Relaxed structures: MoP

Shear strain was applied to MoP between [0001] and [11-20]. The strain is the decrease of the right angle between them, in hundredths of a radian. Only the atoms relaxed in the strained cells.

MoP (P-6m2), relaxed in TPSS (VASP):
{"group": "P-6m2", "cell": {"a": 3.224, "c": 3.201}, "sites": [["Mo", "1e", "2/3", "1/3", 0], ["P", "1b", 0, 0, 0.5]]}

MoP (P-6m2), relaxed in HSE12s (our DFT code):
{"group": "P-6m2", "cell": {"a": 3.193, "c": 3.166}, "sites": [["Mo", "1e", "2/3", "1/3", 0], ["P", "1b", 0, 0, 0.5]]}

MoP (P-6m2), +1.5% shear strain between [0001] and [11-20], relaxed in r2SCAN (our DFT code):
{"group": "C2", "cell": {"a": 3.236, "b": 5.605, "c": 3.179, "beta": 90.86}, "sites": [["Mo", "2a", 0, 0, 0], ["P", "2b", 0, 0.3333, 0.5]]}

MoP (P-6m2), +1.5% shear strain between [0001] and [11-20], relaxed in PBEsol (our DFT code):
{"group": "C2", "cell": {"a": 3.208, "b": 5.556, "c": 3.171, "beta": 90.86}, "sites": [["Mo", "2a", 0, 0, 0], ["P", "2b", 0, 0.3333, 0.5]]}

MoP (P-6m2), +1.5% shear strain between [0001] and [11-20], relaxed in LDA (VASP):
{"group": "C2", "cell": {"a": 3.197, "b": 5.537, "c": 3.159, "beta": 90.86}, "sites": [["Mo", "2a", 0, 0, 0], ["P", "2b", 0, 0.3333, 0.5]]}

MoP (P-6m2), +1.5% shear strain between [0001] and [11-20], relaxed in HSE06 (our DFT code):
{"group": "C2", "cell": {"a": 3.201, "b": 5.544, "c": 3.173, "beta": 90.86}, "sites": [["Mo", "2a", 0, 0, 0], ["P", "2b", 0, 0.3333, 0.5]]}

MoP (P-6m2), +3% shear strain between [0001] and [11-20], relaxed in r2SCAN (our DFT code):
{"group": "C2", "cell": {"a": 3.237, "b": 5.605, "c": 3.18, "beta": 91.72}, "sites": [["Mo", "2a", 0, 0.0002, 0], ["P", "2b", 0, 0.3332, 0.5]]}

MoP (P-6m2), +3% shear strain between [0001] and [11-20], relaxed in PBEsol (our DFT code):
{"group": "C2", "cell": {"a": 3.208, "b": 5.556, "c": 3.172, "beta": 91.72}, "sites": [["Mo", "2a", 0, 0.0002, 0], ["P", "2b", 0, 0.3332, 0.5]]}

MoP (P-6m2), +3% shear strain between [0001] and [11-20], relaxed in LDA (VASP):
{"group": "C2", "cell": {"a": 3.197, "b": 5.537, "c": 3.16, "beta": 91.72}, "sites": [["Mo", "2a", 0, 0.0002, 0], ["P", "2b", 0, 0.3332, 0.5]]}

MoP (P-6m2), +3% shear strain between [0001] and [11-20], relaxed in HSE06 (our DFT code):
{"group": "C2", "cell": {"a": 3.201, "b": 5.544, "c": 3.173, "beta": 91.72}, "sites": [["Mo", "2a", 0, 0.0002, 0], ["P", "2b", 0, 0.3332, 0.5]]}

MoP (P-6m2), +4.5% shear strain between [0001] and [11-20], relaxed in r2SCAN (our DFT code):
{"group": "C2", "cell": {"a": 3.237, "b": 5.605, "c": 3.18, "beta": 92.58}, "sites": [["Mo", "2a", 0, 0.0004, 0], ["P", "2b", 0, 0.333, 0.5]]}

MoP (P-6m2), +4.5% shear strain between [0001] and [11-20], relaxed in PBEsol (our DFT code):
{"group": "C2", "cell": {"a": 3.209, "b": 5.556, "c": 3.172, "beta": 92.58}, "sites": [["Mo", "2a", 0, 0.0004, 0], ["P", "2b", 0, 0.3329, 0.5]]}

MoP (P-6m2), +4.5% shear strain between [0001] and [11-20], relaxed in LDA (VASP):
{"group": "C2", "cell": {"a": 3.197, "b": 5.537, "c": 3.16, "beta": 92.58}, "sites": [["Mo", "2a", 0, 0.0004, 0], ["P", "2b", 0, 0.3329, 0.5]]}

MoP (P-6m2), +4.5% shear strain between [0001] and [11-20], relaxed in MS0 (VASP):
{"group": "C2", "cell": {"a": 3.225, "b": 5.585, "c": 3.184, "beta": 92.58}, "sites": [["Mo", "2a", 0, 0.0004, 0], ["P", "2b", 0, 0.3329, 0.5]]}

MoP (P-6m2), +4.5% shear strain between [0001] and [11-20], relaxed in TPSS (VASP):
{"group": "C2", "cell": {"a": 3.225, "b": 5.584, "c": 3.201, "beta": 92.58}, "sites": [["Mo", "2a", 0, 0.0004, 0], ["P", "2b", 0, 0.3329, 0.5]]}

MoP (P-6m2), +4.5% shear strain between [0001] and [11-20], relaxed in HSE06 (our DFT code):
{"group": "C2", "cell": {"a": 3.202, "b": 5.544, "c": 3.173, "beta": 92.58}, "sites": [["Mo", "2a", 0, 0.0004, 0], ["P", "2b", 0, 0.333, 0.5]]}

MoP (P-6m2), +4.5% shear strain between [0001] and [11-20], relaxed in HSE12s (our DFT code):
{"group": "C2", "cell": {"a": 3.194, "b": 5.53, "c": 3.166, "beta": 92.58}, "sites": [["Mo", "2a", 0, 0.0004, 0], ["P", "2b", 0, 0.333, 0.5]]}
